Computed properties of In2Al4P5Bi (P3m1)

In2Al4P5Bi was built from In2Al4P5Sb (P3m1; itself made from AlP by substitution) by replacing Sb by Bi.

The geometry is from r2SCAN (our DFT code, 500 eV cutoff) under symmetry constraints. Single-point runs followed with the hybrid HSE06 (VASP). Values from PBEsol (VASP) and the machine-learned potential PET-OMAD-S follow a separate relaxation.

Computing times, on virtual CPUs of a shared AMD EPYC server
Method | k-points | One run
r2SCAN (our DFT code) | 9×9×2 | 75 s on 1 CPU
r2SCAN (VASP) | 9×9×2 | not given
PBEsol (VASP) | 9×9×2 | not given
TASK (VASP) | 9×9×2 | not given
HSE06 (VASP) | 8×8×2 | not given
PET-OMAD-S | n/a | under 1 s on 1 CPU
One run is the wall time to compute the 12-atom cell from scratch, at fixed geometry with those k-points, plus any analysis of its bands, orbitals and charges, which differs between methods. HSE06 (VASP) takes its exact exchange from every second k-point along each axis.

Spin-orbit coupling is left out of the properties listed below, though the crystal holds Bi. The formation energy's elemental references include orthorhombic P. The density of states is a broadened average over interpolated bands, and can be 20% or more from the value at the Fermi level itself.

The crystal is trigonal (P3m1). Its primitive cell in POSCAR format:
In2Al4P5Bi
1.0
4.0693 0 0
-2.0346 3.5241 0
0 0 20.021
Al P In Bi
4 5 2 1
Direct
0 0 0.974
0 0 0.5122
0.3333 0.6667 0.6661
0.6667 0.3333 0.8203
0.6667 0.3333 0.2214
0 0 0.3944
0.3333 0.6667 0.5475
0.6667 0.3333 0.7018
0 0 0.8558
0.3333 0.6667 0.1756
0.6667 0.3333 0.3487
0.3333 0.6667 0.0322

Property | r2SCAN | HSE06 | PBEsol | PET-OMAD-S
Band gap (eV) | 0.05 | 0.34 | 0.00 | n/a
Formation energy (eV/atom) | −0.443 | n/a | −0.289 | −0.294
Volume per atom (Å³) | 23.93 | n/a | 23.68 | 23.69
Bulk modulus (GPa) | n/a | n/a | 69 | 68
Density of states within 0.4 eV of E_F (states/eV per atom) | n/a | n/a | 0.08 | n/a
Shear modulus (GPa) | n/a | n/a | 31 | 29

The tight-binding model GFN1-xTB has no result, as it failed a test of convergence.

At 0 K, PBEsol finds no imaginary vibration at the zone centre.